Crystal record: Ni2VTeO6 (R3)

The starting structure is that of Ni3TeO6 (R3), with the Ni on one of its sites replaced by V.

Method
VASP relaxed the atoms and the lattice in PBE+U, with PBE PAW potentials (O, V_pv, Ni_pv, Te), a 520 eV cutoff, Gaussian smearing of 0.05 eV, U = 3.25 eV on V d, U = 6.2 eV on Ni d and 5×5×5 k-points along the computed cell's own vectors. r2SCAN was run once at that geometry, with no U, from the same starting spins. The spins are collinear and spin–orbit coupling is left out, so no moment has an orbital part. An atom's moment is the part within a sphere round it, so the atoms' moments needn't add up to the cell's. In a test, such moments on V to Ni lay typically 0.2 to 0.4 μB from measured ordered moments. In a test, a search of spin orders like the one below ended with antiparallel spins for three in four known antiferromagnets, and with parallel ones for seven in eight ferromagnets.

Computing times, on virtual CPUs of a shared server
Method | k-points | Work | Runs | Total CPU time
PBE+U (VASP) | 5×5×5 | 1 cell of 10 atoms, relaxed | 34 | 2.3 h
r2SCAN (VASP) | 5×5×5 | 1 cell of 10 atoms, fixed geometry | 1 | 17 min
A total includes any relaxation, mostly from another method's geometry, and further runs for band edges, spin states, other properties or references, whose cells and meshes can differ.

A machine-learned potential finds that the relaxed structure, once disturbed, distorts and gains about 12 meV per atom or more. In a metal, r2SCAN tends to overstate moments. The PBE+U formation energy is against the pure elements, each relaxed by the same method but with no U on V or Ni. It includes the fitted corrections of Wang et al. (2021) that the Materials Project uses: −0.687 eV for each O, −1.700 eV for each V and −2.541 eV for each Ni. In a test on known compounds, such values lay typically 0.05 eV per atom from measured enthalpies, and over 0.18 in one case of ten. It doesn't show whether the crystal is stable against other compounds.

Results
Net spin moment of the 10-atom cell: PBE+U gives 1.05 μB, r2SCAN gives 1.08 μB
Formation energy: PBE+U gives −1.608 eV/atom
Volume: PBE+U gives 11.14 Å³ per atom

In PBE+U the state given has antiparallel spins that don't cancel, and no gap or one of under 0.1 eV. Its spins started with sizes of 3 μB on V and 1 μB on Ni. The crystal was first relaxed from a start with parallel spins, and two other patterns of signs were then tried at that geometry. The lower lay 21 meV per atom of Ni or V below the first state, so it was relaxed in its turn and is the one given. The first had parallel spins, with a net moment of 5.06 μB for this cell. An order that wasn't tried may lie lower. The relaxation kept the symmetry of the atoms and their starting spins. Any distortions of under 0.02 Å were then averaged out.

Structure
The crystal is trigonal (R3). Its 10-atom cell in extended XYZ format, in Å:
10
Lattice="2.6177 1.5113 4.6919 -2.6177 1.5113 4.6919 0 -3.0227 4.6919" pbc="T T T"
O 0.77 1.67 7.777
O -1.831 -0.169 7.777
O 1.062 -1.502 7.777
O 1.594 -0.039 5.436
O -0.831 -1.361 5.436
O -0.763 1.4 5.436
V 0 0 11.076
Ni 0 0 13.924
Ni 0 0 6.889
Te 0 0 4.038

Spin moments in μB, in the same order of atoms:
PBE+U: −0.13 −0.13 −0.13 −0.07 −0.07 −0.07 1.73 −1.76 1.76 −0.11
r2SCAN: −0.11 −0.11 −0.11 −0.06 −0.06 −0.06 1.60 −1.64 1.62 −0.07